Relaxed structures: ScSbSe2Te

In a sheet of ScSbSe2Te, a fraction x of the Te atoms was replaced by S. Every composition used one cell of 20 atoms with 4 of these sites, and the atoms and the in-plane lattice relaxed.

A sheet of Sc4Sb4Se8Te3S, relaxed in PBEsol:
20
Lattice="7.915 0 0 -3.9575 6.8546 0 0 0 19.6568" pbc="T T F"
Te -1.971 3.432 6.439
Te 1.971 3.432 6.439
Te 0 6.845 6.439
S 0 0 6.918
Sc 0 2.209 8.027
Sc -2.044 5.75 8.027
Sc 2.044 5.75 8.027
Sc 3.957 2.285 8.052
Se 1.993 1.151 9.714
Se 5.922 1.151 9.714
Se 0 4.57 9.656
Se 3.957 4.553 9.714
Sb -1.967 3.434 11.64
Sb 1.967 3.434 11.64
Sb 0 6.841 11.64
Sb 0 0 11.658
Se 0 2.284 13.189
Se 3.957 2.285 13.159
Se -1.979 5.712 13.189
Se 1.979 5.712 13.189

A sheet of Sc2Sb2Se4TeS, relaxed in PBEsol:
20
Lattice="7.8577 -0.0059 0 -3.9339 6.8138 0 0 0 19.6023" pbc="T T F"
Te 1.958 3.402 6.37
Te -0.009 6.809 6.37
S 0.011 0.006 6.859
S -1.956 3.413 6.859
Sc -0.061 2.236 7.948
Sc -2.028 5.643 7.948
Sc 3.991 2.304 7.972
Sc 2.024 5.711 7.972
Se 1.98 1.143 9.625
Se 0.013 4.55 9.625
Se 5.879 1.123 9.682
Se 3.912 4.53 9.682
Sb 0.007 0.004 11.613
Sb -1.96 3.411 11.613
Sb 1.947 3.395 11.589
Sb -0.02 6.802 11.589
Se 3.924 2.266 13.136
Se 1.957 5.672 13.136
Se -0.005 2.269 13.168
Se -1.972 5.675 13.168

A sheet of Sc4Sb4Se8TeS3, relaxed in PBEsol:
20
Lattice="7.808 0 0 -3.904 6.7619 0 0 0 19.5478" pbc="T T F"
Te -1.952 3.381 6.298
S 1.952 3.387 6.796
S 0.006 6.759 6.796
S 3.898 6.759 6.796
Sc 0.057 2.221 7.893
Sc 3.847 2.221 7.893
Sc 1.952 5.635 7.871
Sc -1.952 5.701 7.893
Se 1.952 1.127 9.648
Se 5.856 1.143 9.593
Se -0.014 4.5 9.593
Se 3.918 4.5 9.593
Sb -1.952 3.381 11.537
Sb 1.952 3.393 11.564
Sb 0.011 6.756 11.564
Sb 3.893 6.756 11.564
Se -0.001 2.254 13.114
Se 3.905 2.254 13.114
Se -1.952 5.634 13.114
Se 1.952 5.635 13.147

A sheet of ScSbSe2S, relaxed in PBEsol:
20
Lattice="7.757 0 0 -3.8785 6.7178 0 0 0 19.4934" pbc="T T F"
S 0 0 6.728
S 3.879 0 6.728
S -1.939 3.359 6.728
S 1.939 3.359 6.728
Sc 0 2.239 7.817
Sc 3.879 2.239 7.817
Sc -1.939 5.598 7.817
Sc 1.939 5.598 7.817
Se 1.939 1.12 9.56
Se 5.818 1.12 9.56
Se 0 4.479 9.56
Se 3.878 4.479 9.56
Sb 0 0 11.513
Sb 3.879 0 11.513
Sb -1.939 3.359 11.513
Sb 1.939 3.359 11.513
Se 0 2.239 13.091
Se 3.879 2.239 13.091
Se -1.939 5.598 13.091
Se 1.939 5.598 13.091
